Relaxed structures: InGaS3

In InGaS3, one Ga atom in 6 was replaced by Al, Si or Zn. All runs used one cell of 30 atoms, in which the atoms and the lattice relaxed.

Al substituting for Ga in InGaS3 (R32), 1 in 6, relaxed in PBE (GPAW):
30
Lattice="-3.2183 5.5743 0 3.2183 5.5743 0 0 0 -17.2735" pbc="T T T"
Ga 0 3.716 -16.194
In 0 0 -15.473
S 0.914 2.132 -14.389
S -1.829 3.717 -14.389
S 0.915 5.3 -14.389
In 0 7.432 -13.314
Ga 0 3.716 -12.604
S -1.008 5.673 -11.496
S 2.028 7.439 -11.496
S -1.02 9.185 -11.496
Ga 0 0 -10.442
In 0 7.432 -9.673
S 0.903 1.576 -8.609
S -2.305 4.005 -8.609
S 1.402 5.568 -8.609
In 0 3.716 -7.522
Al 0 0 -6.914
S -0.996 1.907 -5.766
S 2.065 3.759 -5.766
S -1.069 5.483 -5.766
Ga 0 7.432 -4.703
In 0 3.716 -3.966
S 0.91 5.849 -2.89
S -1.826 7.436 -2.89
S 0.916 9.012 -2.89
In 0 0 -1.827
Ga 0 7.432 -1.1
S -1.016 1.76 -0.004
S 2.202 3.815 -0.004
S -1.186 5.574 -0.004

Si substituting for Ga in InGaS3 (R32), 1 in 6, relaxed in PBE (GPAW):
30
Lattice="-3.2221 5.5808 0 3.2221 5.5808 0 0 0 -17.3745" pbc="T T T"
Ga 0 3.721 -16.278
In 0 0 -15.582
S 0.913 2.126 -14.463
S -1.837 3.727 -14.463
S 0.925 5.308 -14.463
In 0 7.441 -13.4
Ga 0 3.721 -12.698
S -1.004 5.676 -11.554
S 2.031 7.454 -11.554
S -1.026 9.193 -11.554
Ga 0 0 -10.549
In 0 7.441 -9.75
S 0.889 1.574 -8.644
S -2.303 4.024 -8.644
S 1.414 5.563 -8.644
In 0 3.721 -7.489
Si 0 0 -7.029
S -0.939 1.824 -5.816
S 2.111 3.856 -5.816
S -1.173 5.482 -5.816
Ga 0 7.441 -4.715
In 0 3.721 -3.935
S 0.916 5.862 -2.92
S -1.825 7.437 -2.92
S 0.909 9.024 -2.92
In 0 0 -1.822
Ga 0 7.441 -1.091
S -1.014 1.771 -0.01
S 2.196 3.817 -0.01
S -1.182 5.574 -0.01

Zn substituting for Ga in InGaS3 (R32), 1 in 6, spin-polarized, relaxed in PBE (GPAW):
30
Lattice="-3.2192 5.5758 0 3.2192 5.5758 0 0 0 -17.3967" pbc="T T T"
S -1.183 5.577 -17.393
S 2.2 7.338 -17.393
S -1.017 9.387 -17.393
Ga 0 3.717 -16.315
In 0 0 -15.59
S 0.913 2.134 -14.506
S -1.827 3.718 -14.506
S 0.914 5.299 -14.506
In 0 7.434 -13.433
Ga 0 3.717 -12.699
S -1.025 5.672 -11.626
S 2.039 7.428 -11.626
S -1.014 9.203 -11.626
Ga 0 0 -10.491
In 0 7.434 -9.807
S 1.402 5.593 -8.712
S -2.296 7.141 -8.712
S 0.894 9.569 -8.712
In 0 3.717 -7.618
Zn 0 0 -6.667
S -1.039 1.989 -5.787
S 2.016 3.681 -5.787
S -0.977 5.481 -5.787
Ga 0 7.434 -4.731
In 0 3.717 -4.017
S 0.919 5.85 -2.888
S -1.832 7.431 -2.888
S 0.913 9.023 -2.888
In 0 0 -1.82
Ga 0 7.434 -1.121
